Relaxed structures: SnGeSi6

Hydrostatic pressure was applied to SnGeSi6. The atoms and the lattice relaxed at each pressure.

SnGeSi6 (P-42m), at 0.5 GPa, relaxed in PBE:
{"group": "P-42m", "cell": {"a": 5.633, "c": 5.641}, "sites": [["Ge", "1a", 0, 0, 0], ["Si", "2f", 0, 0.5, 0.5], ["Si", "4n", 0.2412, 0.2412, 0.7347], ["Sn", "1d", 0.5, 0.5, 0]]}

SnGeSi6 (P-42m), at 1 GPa, relaxed in PBE:
{"group": "P-42m", "cell": {"a": 5.621, "c": 5.628}, "sites": [["Ge", "1a", 0, 0, 0], ["Si", "2f", 0, 0.5, 0.5], ["Si", "4n", 0.2412, 0.2412, 0.7347], ["Sn", "1d", 0.5, 0.5, 0]]}

SnGeSi6 (P-42m), at 1.5 GPa, relaxed in PBE:
{"group": "P-42m", "cell": {"a": 5.61, "c": 5.616}, "sites": [["Ge", "1a", 0, 0, 0], ["Si", "2f", 0, 0.5, 0.5], ["Si", "4n", 0.2411, 0.2411, 0.7346], ["Sn", "1d", 0.5, 0.5, 0]]}

SnGeSi6 (P-42m), at 2 GPa, relaxed in PBE:
{"group": "P-42m", "cell": {"a": 5.599, "c": 5.605}, "sites": [["Ge", "1a", 0, 0, 0], ["Si", "2f", 0, 0.5, 0.5], ["Si", "4n", 0.2411, 0.2411, 0.7346], ["Sn", "1d", 0.5, 0.5, 0]]}
